Relaxed structures: In2GaAl3N6

In In2GaAl3N6, one In atom in 6 was replaced by Zn or Ge. All runs used one cell of 36 atoms, in which the atoms and the lattice relaxed.

Zn substituting for In in In2GaAl3N6 (P31m), 1 in 6, relaxed in PBE (Quantum ESPRESSO):
{"group": "R3", "cell": {"a": 9.777, "c": 16.055}, "sites": [["Al", "9b", 0.1074, 0.8867, 0.001], ["Al", "9b", 0.1075, 0.8857, 0.3312], ["Al", "9b", 0.1085, 0.5572, 0.3323], ["Ga", "9b", 0.0033, 0.6675, 0.8324], ["In", "3a", 0, 0, 0.4989], ["In", "3a", 0, 0, 0.8318], ["In", "9b", 0.0004, 0.329, 0.1655], ["N", "3a", 0, 0, 0.0337], ["N", "3a", 0, 0, 0.3645], ["N", "3a", 0, 0, 0.6961], ["N", "9b", 0.0003, 0.334, 0.0296], ["N", "9b", 0.0003, 0.6669, 0.3743], ["N", "9b", 0.0969, 0.8772, 0.2135], ["N", "9b", 0.102, 0.5628, 0.2146], ["N", "9b", 0.1033, 0.8738, 0.8826], ["Zn", "3a", 0, 0, 0.1641]]}

Ge substituting for In in In2GaAl3N6 (P31m), 1 in 6, relaxed in PBE (Quantum ESPRESSO):
{"group": "R3", "cell": {"a": 9.809, "c": 16.025}, "sites": [["Al", "9b", 0.1072, 0.5561, 0.0016], ["Al", "9b", 0.1073, 0.8863, 0.6645], ["Al", "9b", 0.108, 0.8847, 0.9986], ["Ga", "9b", 0.0038, 0.6699, 0.1657], ["Ge", "3a", 0, 0, 0.5005], ["In", "3a", 0, 0, 0.1651], ["In", "3a", 0, 0, 0.8315], ["In", "9b", 0.0015, 0.3335, 0.8326], ["N", "3a", 0, 0, 0.0292], ["N", "3a", 0, 0, 0.3776], ["N", "3a", 0, 0, 0.6956], ["N", "9b", 0.0004, 0.6657, 0.3737], ["N", "9b", 0.0022, 0.3335, 0.6949], ["N", "9b", 0.0923, 0.8844, 0.5429], ["N", "9b", 0.0989, 0.8691, 0.8815], ["N", "9b", 0.1032, 0.8746, 0.2175]]}
